Relaxed structures: IrTe2

Films of IrTe2 with (001) faces were cut to different thicknesses. Each has the bulk's composition, and bare surfaces. The in-plane lattice was held at the bulk's, and all atoms relaxed.

The (001) surface of IrTe2 (Pa-3), 6.5 Å film, relaxed in PBE (VASP):
12
Lattice="6.5406 0 0 0 6.5406 0 0 0 18.0086" pbc="T T F"
Te 5.571 2.335 6.52
Te 4.24 5.606 6.52
Ir 6.461 0.064 7.58
Ir 3.35 3.334 7.58
Te 2.426 0.871 8.032
Te 0.844 4.141 8.032
Te 5.697 0.871 9.976
Te 4.114 4.141 9.976
Ir 3.191 0.064 10.428
Ir 0.079 3.334 10.428
Te 2.301 2.335 11.488
Te 0.97 5.606 11.488

The (001) surface of IrTe2 (Pa-3), 9.8 Å film, relaxed in PBE (VASP):
18
Lattice="6.5406 0 0 0 6.5406 0 0 0 21.2789" pbc="T T F"
Te 5.563 2.169 6.498
Te 4.248 5.44 6.498
Ir 3.351 3.162 7.565
Ir 6.459 6.432 7.565
Te 2.434 0.689 8.073
Te 0.837 3.959 8.073
Te 5.695 0.839 9.849
Te 4.115 4.109 9.849
Ir 3.27 0 10.639
Ir 0 3.27 10.639
Te 2.425 2.431 11.43
Te 0.845 5.702 11.43
Te 5.704 2.581 13.206
Te 4.107 5.852 13.206
Ir 0.081 0.108 13.714
Ir 3.189 3.379 13.714
Te 2.293 1.101 14.781
Te 0.977 4.371 14.781

The (001) surface of IrTe2 (Pa-3), 13.1 Å film, relaxed in PBE (VASP):
24
Lattice="6.5406 0 0 0 6.5406 0 0 0 24.5492" pbc="T T F"
Te 5.57 2.256 6.48
Te 4.241 5.526 6.48
Ir 3.346 3.232 7.551
Ir 6.465 6.502 7.551
Te 2.436 0.781 8.072
Te 0.834 4.052 8.072
Te 5.67 0.941 9.814
Te 4.141 4.212 9.814
Ir 3.271 0.084 10.676
Ir 0 3.355 10.676
Te 2.441 2.516 11.465
Te 0.829 5.786 11.465
Te 5.712 2.516 13.084
Te 4.099 5.786 13.084
Ir 0 0.084 13.873
Ir 3.27 3.355 13.873
Te 2.4 0.941 14.735
Te 0.87 4.212 14.735
Te 5.706 0.781 16.477
Te 4.104 4.052 16.477
Ir 0.076 3.232 16.998
Ir 3.195 6.502 16.998
Te 2.3 2.256 18.069
Te 0.971 5.526 18.069
